Orthorhombic PuPb from first principles

This crystal was derived from PuSi (Pnma) by replacing Si by Pb.

How was it computed?
Structure relaxed by PBEsol in our DFT code. Relaxed separately: the hybrid HSE06 (our DFT code).

Computing times, on virtual CPUs of a shared AMD EPYC server
Method | k-points | One run
PBEsol (our DFT code) | 4×9×6 | 2.7 min on 2 CPUs
r2SCAN (our DFT code) | 4×9×6 | 60 s on 6 CPUs
HSE06 (our DFT code) | 3×7×5 | 7.9 min on 16 CPUs
One run is the wall time to compute the 8-atom cell from scratch, at fixed geometry with those k-points, plus any analysis of its bands, orbitals and charges, which differs between methods.

An atom moved by 1.0 Å as the cell relaxed, so its bonds may not be those that it was built with. The cell's proportions changed by 48% as it relaxed. The relaxed crystal lies within 0.1 Å of the higher symmetry P4/mmm. In a test of crystals so near a higher symmetry, about one in twenty had stopped over 1 meV per atom short of its minimum. In compounds of U, Np and Pu the orbital moment opposes the spin and is usually the larger, so a spin moment doesn't compare with a measured moment. Several 5f metals to which DFT gives moments, such as δ-Pu and UAl2, really have no magnetic order. Spin-orbit coupling is strong in a 5f shell, and a method leaves it out unless its name or settings say otherwise. Energies that count from Pu use its fcc form with parallel spins, and not the stable α phase. PBEsol: Without a Hubbard U, the 5f levels lie too near the Fermi level, and PBEsol's volumes for magnetic 5f compounds are typically 4 to 5% below the measured ones. HSE06: A partly filled 5f shell can settle in one of several states, which need not be the lowest, nor the same in every cell. HSE06 tends to make a metal's bands too wide and its moments too large, so a GGA is often nearer to measurement. Bulk PuPb was computed with parallel spins. At its relaxed geometry under PBEsol, the lower of two antiparallel starts ends within 15 meV per magnetic atom, so the true order is left open.

Where are the atoms?
The crystal is orthorhombic (Cmmm). Its 8-atom cell in fractional coordinates:
a, b, c = 9.308, 4.775, 4.76 Å; α, β, γ = 90°, 90°, 90°
Pb 0 0.25 0.75
Pb 0 0.75 0.25
Pb 0.5 0.75 0.25
Pb 0.5 0.25 0.75
Pu 0.25 0.25 0.25
Pu 0.75 0.75 0.75
Pu 0.25 0.75 0.75
Pu 0.75 0.25 0.25

What does the calculation predict?
Property | PBEsol | HSE06
Formation energy (eV/atom) | −0.358 | n/a
Spin moment per atom (μB) | 2.94 | 2.83
Volume per atom (Å³) | 26.45 | 28.95
Bulk modulus (GPa) | 64 | n/a

It has no band gap in PBEsol, and the states at the Fermi level are mainly Pu f. It has none in HSE06 either. In VASP, PBEsol gives a formation energy of −0.295 eV/atom. r2SCAN in our DFT code disagrees on the formation energy, giving −0.531 eV/atom. r2SCAN-L in the program VASP has no result, as it failed a test of convergence.

What is known of its stability?
At 0 K, PBEsol finds no imaginary vibration at the zone centre.